Relaxed structures: SrCa2MgPb2

Films of SrCa2MgPb2 with (100) faces were cut to different thicknesses. Each has the bulk's composition, and bare surfaces. Indices refer to the conventional cell of the ordered crystal (Pmn21). The in-plane lattice was held at the bulk's, and all atoms relaxed.

The (100) surface of SrCa2MgPb2 (Pmn21), 5.1 Å film, relaxed in PBE (GPAW):
12
Lattice="8.1766 0 0 0 9.963 0 0 0 15.5488" pbc="T T F"
Ca 7.27 0.961 6.332
Ca 2.875 4.049 6.338
Sr 6.484 6.691 6.534
Pb 4.122 1.003 6.862
Pb 8.095 3.854 7.049
Mg 2.643 8.35 7.343
Mg 5.534 3.368 8.206
Pb 0.082 8.835 8.5
Pb 4.054 5.985 8.687
Sr 1.693 1.709 9.015
Ca 0.907 5.942 9.217
Ca 5.302 9.031 9.21

The (100) surface of SrCa2MgPb2 (Pmn21), 7.6 Å film, relaxed in PBE (GPAW):
18
Lattice="8.1766 0 0 0 9.963 0 0 0 18.0975" pbc="T T F"
Pb 4.09 0.18 5.989
Ca 7.35 0.9 6.082
Ca 4.217 3.372 6.346
Pb 7.536 4 6.467
Sr 5.871 7.108 6.803
Mg 2.446 8.357 7.486
Ca 5.189 0.516 9.049
Sr 1.421 2.121 9.049
Mg 6.173 3.911 9.049
Pb 3.707 5.623 9.049
Ca 0.619 5.761 9.049
Pb 8.06 8.957 9.049
Mg 2.446 8.357 10.611
Sr 5.871 7.108 11.294
Pb 7.536 4 11.63
Ca 4.217 3.372 11.751
Ca 7.35 0.9 12.015
Pb 4.09 0.18 12.109

The (100) surface of SrCa2MgPb2 (Pmn21), 10.2 Å film, relaxed in PBE (GPAW):
24
Lattice="8.1766 0 0 0 9.963 0 0 0 20.6463" pbc="T T F"
Pb 4.015 0.416 6.27
Ca 3.484 3.624 6.337
Ca 7.053 1.117 6.592
Sr 6.421 6.879 6.587
Pb 0.187 4.025 6.65
Mg 1.845 8.688 6.857
Pb 4.259 5.604 8.801
Mg 6.587 3.851 9.003
Pb 7.997 8.896 9.002
Sr 1.84 1.83 9.086
Ca 1.182 5.902 9.137
Ca 4.445 8.945 9.12
Ca 6.994 0.92 11.509
Ca 3.732 3.963 11.526
Pb 0.18 3.914 11.645
Sr 6.336 6.812 11.56
Mg 1.59 8.832 11.643
Pb 3.918 0.623 11.846
Mg 6.332 3.707 13.79
Pb 7.989 9.007 13.996
Sr 1.756 1.898 14.059
Ca 1.124 6.099 14.054
Ca 4.692 8.606 14.309
Pb 4.161 5.397 14.376
